Relaxed structures: BiSeO

In BiSeO, every Bi atom was replaced by P, As or Sb. Each began in the structure of BiSeO, and the atoms and the lattice relaxed within its symmetry.

BiSeO (I4/mmm), relaxed in PBEsol+D3(BJ) (VASP):
{"group": "I4/mmm", "cell": {"a": 3.94, "c": 15.153}, "sites": [["Bi", "4e", 0, 0, 0.1667], ["O", "4d", 0, 0.5, 0.25], ["Se", "4e", 0, 0, 0.4228]]}

BiSeO (I4/mmm), relaxed in mBEEF (VASP):
{"group": "I4/mmm", "cell": {"a": 3.994, "c": 15.625}, "sites": [["Bi", "4e", 0, 0, 0.1696], ["O", "4d", 0, 0.5, 0.25], ["Se", "4e", 0, 0, 0.4253]]}

PSeO (I4/mmm), unstable to distortion according to a learned potential, relaxed in PBEsol (our DFT code):
{"group": "I4/mmm", "cell": {"a": 3.491, "c": 14.366}, "sites": [["O", "4d", 0, 0.5, 0.25], ["P", "4e", 0, 0, 0.1757], ["Se", "4e", 0, 0, 0.4183]]}

PSeO (I4/mmm), unstable to distortion according to a learned potential, relaxed in PBEsol+D3(BJ) (VASP):
{"group": "I4/mmm", "cell": {"a": 3.46, "c": 14.211}, "sites": [["O", "4d", 0, 0.5, 0.25], ["P", "4e", 0, 0, 0.1747], ["Se", "4e", 0, 0, 0.4177]]}

PSeO (I4/mmm), unstable to distortion according to a learned potential, relaxed in mBEEF (VASP):
{"group": "I4/mmm", "cell": {"a": 3.512, "c": 14.509}, "sites": [["O", "4d", 0, 0.5, 0.25], ["P", "4e", 0, 0, 0.1773], ["Se", "4e", 0, 0, 0.4201]]}

AsSeO (I4/mmm), unstable to distortion according to a learned potential, relaxed in PBEsol (our DFT code):
{"group": "I4/mmm", "cell": {"a": 3.645, "c": 14.629}, "sites": [["As", "4e", 0, 0, 0.1731], ["O", "4d", 0, 0.5, 0.25], ["Se", "4e", 0, 0, 0.4201]]}

AsSeO (I4/mmm), unstable to distortion according to a learned potential, relaxed in PBEsol+D3(BJ) (VASP):
{"group": "I4/mmm", "cell": {"a": 3.615, "c": 14.459}, "sites": [["As", "4e", 0, 0, 0.1717], ["O", "4d", 0, 0.5, 0.25], ["Se", "4e", 0, 0, 0.4194]]}

AsSeO (I4/mmm), unstable to distortion according to a learned potential, relaxed in mBEEF (VASP):
{"group": "I4/mmm", "cell": {"a": 3.658, "c": 14.778}, "sites": [["As", "4e", 0, 0, 0.1739], ["O", "4d", 0, 0.5, 0.25], ["Se", "4e", 0, 0, 0.4215]]}

SbSeO (I4/mmm), unstable to distortion according to a learned potential, relaxed in PBEsol (our DFT code):
{"group": "I4/mmm", "cell": {"a": 3.864, "c": 15.144}, "sites": [["O", "4d", 0, 0.5, 0.25], ["Sb", "4e", 0, 0, 0.1692], ["Se", "4e", 0, 0, 0.4223]]}

SbSeO (I4/mmm), unstable to distortion according to a learned potential, relaxed in PBEsol+D3(BJ) (VASP):
{"group": "I4/mmm", "cell": {"a": 3.824, "c": 14.931}, "sites": [["O", "4d", 0, 0.5, 0.25], ["Sb", "4e", 0, 0, 0.168], ["Se", "4e", 0, 0, 0.4216]]}

SbSeO (I4/mmm), unstable to distortion according to a learned potential, relaxed in mBEEF (VASP):
{"group": "I4/mmm", "cell": {"a": 3.869, "c": 15.386}, "sites": [["O", "4d", 0, 0.5, 0.25], ["Sb", "4e", 0, 0, 0.1705], ["Se", "4e", 0, 0, 0.4242]]}

SbSeO (I4/mmm), held on the lattice of BiSeO, relaxed in r2SCAN (our DFT code):
{"group": "I4/mmm", "cell": {"a": 3.994, "c": 15.541}, "sites": [["O", "4d", 0, 0.5, 0.25], ["Sb", "4e", 0, 0, 0.1729], ["Se", "4e", 0, 0, 0.4239]]}

SbSeO (I4/mmm), held on the lattice of BiSeO, relaxed in PBEsol (our DFT code):
{"group": "I4/mmm", "cell": {"a": 3.974, "c": 15.379}, "sites": [["O", "4d", 0, 0.5, 0.25], ["Sb", "4e", 0, 0, 0.1718], ["Se", "4e", 0, 0, 0.4228]]}

SbSeO (I4/mmm), held on the lattice of BiSeO, relaxed in PBEsol+D3(BJ) (VASP):
{"group": "I4/mmm", "cell": {"a": 3.94, "c": 15.153}, "sites": [["O", "4d", 0, 0.5, 0.25], ["Sb", "4e", 0, 0, 0.1706], ["Se", "4e", 0, 0, 0.4219]]}

SbSeO (I4/mmm), held on the lattice of BiSeO, relaxed in mBEEF (VASP):
{"group": "I4/mmm", "cell": {"a": 3.994, "c": 15.627}, "sites": [["O", "4d", 0, 0.5, 0.25], ["Sb", "4e", 0, 0, 0.1733], ["Se", "4e", 0, 0, 0.4247]]}
